Ga2SbF (R-3m)

This crystal was derived from In2PCl (R-3m; itself made from InTe by substitution) by replacing P by Sb, then replacing In by Ga, then replacing Cl by F.

Structure relaxed by PBEsol in the program GPAW. Relaxed separately: the machine-learned potential PET-MAD-S 1.6.

Computing times, on virtual CPUs of a shared server
Method | k-points | One run
PBEsol (GPAW) | 10×10×10 | 96 s on 2 CPUs
PET-MAD-S 1.6 | n/a | under 1 s on 1 CPU
One run is the wall time to compute the 4-atom cell from scratch, at fixed geometry with those k-points, plus any analysis of its bands, orbitals and charges, which differs between methods.

The cell's proportions changed by 66% as it relaxed. A machine-learned potential finds that this structure, once disturbed, distorts and gains at least 142 meV per atom. The density of states is a broadened average over interpolated bands, and can be 20% or more from the value at the Fermi level itself. The Fermi velocity is from interpolated bands, which at times puts it 10 to 20% too low.

{"space_group": "R-3m (No. 166, hexagonal axes)", "abc_angstrom": [4.445, 4.445, 12.463], "angles": [90, 90, 120], "sites": [["Sb", "3a", 0, 0, 0], ["F", "3b", 0, 0, 0.5], ["Ga", "6c", 0, 0, 0.2335]]}

Property | Method and value
Formation energy (eV/atom) | PBEsol gives −0.642, PET-MAD-S 1.6 gives −0.581
Volume per atom (Å³) | PBEsol gives 17.77, PET-MAD-S 1.6 gives 18.33
Density of states at E_F (states/eV per atom) | PBEsol gives 0.20
Highest phonon at Γ (cm⁻¹) | PET-MAD-S 1.6 gives 135
Mean Fermi velocity (10⁵ m/s) | PBEsol gives 8.7

It has no band gap in PBEsol, and the states at the Fermi level are mainly Ga s, Sb p and Ga p.

At 0 K, local-orbital PBE in the program SIESTA finds it unstable, with imaginary vibration at the zone centre (down to 89i cm⁻¹).